Relaxed structures: V2HfSi

Films of V2HfSi with (110) faces were cut to different thicknesses. Each has the bulk's composition, and bare surfaces. Indices refer to the conventional cell of the ordered crystal (Fm-3m). The in-plane lattice was held at the bulk's, and all atoms relaxed.

The (110) surface of V2HfSi (Fm-3m), 4.3 Å film, relaxed in PBEsol (VASP) (doubtful):
8
Lattice="4.3201 0 0 0 6.1095 0 0 0 15.1601" pbc="T T F"
Hf 2.16 3.055 6.23
Si 2.16 0 6.527
V 0 1.306 6.783
V 0 4.803 6.783
V 2.16 1.748 8.377
V 2.16 4.361 8.377
Si 0 3.055 8.633
Hf 0 0 8.93

The (110) surface of V2HfSi (Fm-3m), 6.5 Å film, relaxed in PBEsol (VASP) (doubtful):
12
Lattice="4.3201 0 0 0 6.1095 0 0 0 17.3201" pbc="T T F"
Hf 2.16 3.055 6.404
V 0 1.476 6.552
V 0 4.634 6.552
Si 2.16 0 6.676
Hf 0 0 8.66
V 2.16 1.625 8.66
Si 0 3.055 8.66
V 2.16 4.485 8.66
Si 2.16 0 10.644
V 0 1.476 10.768
V 0 4.634 10.768
Hf 2.16 3.055 10.916

The (110) surface of V2HfSi (Fm-3m), 8.6 Å film, relaxed in PBEsol (VASP) (doubtful):
16
Lattice="4.3201 0 0 0 6.1095 0 0 0 19.4802" pbc="T T F"
Hf 2.16 3.055 5.67
Si 2.16 0 6.567
V 0 1.848 6.733
V 0 4.262 6.733
V 2.16 1.812 8.443
V 2.16 4.297 8.443
Hf 0 0 8.6
Si 0 3.055 9.034
Si 2.16 0 10.446
Hf 2.16 3.055 10.88
V 0 1.243 11.037
V 0 4.867 11.037
V 2.16 1.207 12.748
V 2.16 4.902 12.748
Si 0 3.055 12.913
Hf 0 0 13.81
